Relaxed structures: RhPtCu6

One point defect at a time was put into RhPtCu6: Rh-on-Cu antisite (site 1 of 2); Pt-on-Cu antisite (site 1 of 2); Cu vacancy (site 2 of 2). The perfect cell has 24 atoms. Its lattice was held, and the atoms relaxed.

A neutral Rh-on-Cu antisite (site 1 of 2) in RhPtCu6 (P-6m2), 24-atom cell, relaxed in PBEsol (VASP):
24
Lattice="5.1789 0 4.197 -2.5895 4.4851 4.197 -2.5895 -4.4851 4.197" pbc="T T T"
Cu -1.277 0.755 2.105
Cu 1.274 -0.757 4.208
Cu -1.259 -0.729 4.19
Cu 3.918 -0.726 4.204
Cu -0.013 1.472 4.205
Rh 2.574 1.493 4.219
Cu -1.321 3.738 4.189
Rh -1.289 -3.734 6.296
Cu 0.007 -1.473 6.294
Pt 2.599 -1.49 6.296
Pt -2.611 -1.445 6.285
Cu -1.278 0.737 6.289
Cu 1.296 0.724 6.302
Pt 0.032 2.946 6.306
Cu -2.574 3.002 6.289
Cu 2.571 -3.003 8.383
Cu -1.271 -0.734 8.394
Cu 1.249 -0.738 8.388
Rh -2.599 1.483 8.372
Cu -0.014 1.451 8.4
Rh 2.573 1.486 8.394
Cu -0.001 -1.476 10.499
Cu -1.272 0.743 10.494
Cu 1.275 0.76 10.486

A neutral Pt-on-Cu antisite (site 1 of 2) in RhPtCu6 (P-6m2), 24-atom cell, relaxed in PBEsol (VASP):
24
Lattice="5.1789 0 4.197 -2.5895 4.4851 4.197 -2.5895 -4.4851 4.197" pbc="T T T"
Pt 1.285 0.742 2.099
Cu -1.294 0.753 2.111
Cu -1.261 -0.73 4.188
Cu 1.279 -0.749 4.217
Cu 3.916 -0.727 4.206
Cu -0.009 1.473 4.21
Rh 2.596 1.507 4.242
Cu -1.318 3.741 4.184
Cu 0 -1.474 6.293
Pt 2.592 -1.493 6.296
Pt -2.626 -1.434 6.283
Cu -1.274 0.729 6.282
Cu 1.295 0.72 6.306
Pt 0.035 2.928 6.308
Cu -2.584 2.988 6.283
Rh -2.576 1.494 8.349
Cu 2.581 -3.003 8.374
Cu -1.27 -0.733 8.394
Cu 1.251 -0.73 8.384
Cu -0.007 1.448 8.404
Rh 2.58 1.489 8.394
Cu -0.006 -1.468 10.506
Cu -1.277 0.737 10.495
Cu 1.271 0.761 10.482

A neutral Cu vacancy (site 2 of 2) in RhPtCu6 (P-6m2), 24-atom cell, relaxed in PBEsol (VASP):
23
Lattice="5.1789 0 4.197 -2.5895 4.4851 4.197 -2.5895 -4.4851 4.197" pbc="T T T"
Cu 0.007 -1.476 2.098
Cu -1.272 0.742 2.105
Cu 1.283 0.737 2.093
Rh -0.049 -2.925 4.194
Cu 1.268 -0.733 4.218
Rh -2.557 1.42 4.2
Cu 0 1.465 4.176
Rh 2.583 1.491 4.197
Pt -2.553 -1.482 6.219
Cu 0.007 -1.472 6.289
Cu -1.275 0.744 6.296
Cu 1.28 0.742 6.301
Pt -0.001 2.989 6.296
Cu 2.595 2.992 6.302
Pt 2.619 -1.47 6.372
Cu 2.572 -3.062 8.388
Cu -3.893 -0.753 8.366
Cu -1.303 -0.697 8.379
Cu 1.224 -0.727 8.4
Cu -0.009 1.49 8.422
Cu 1.334 3.705 8.409
Cu 1.291 0.745 10.493
Cu -1.291 0.751 10.486
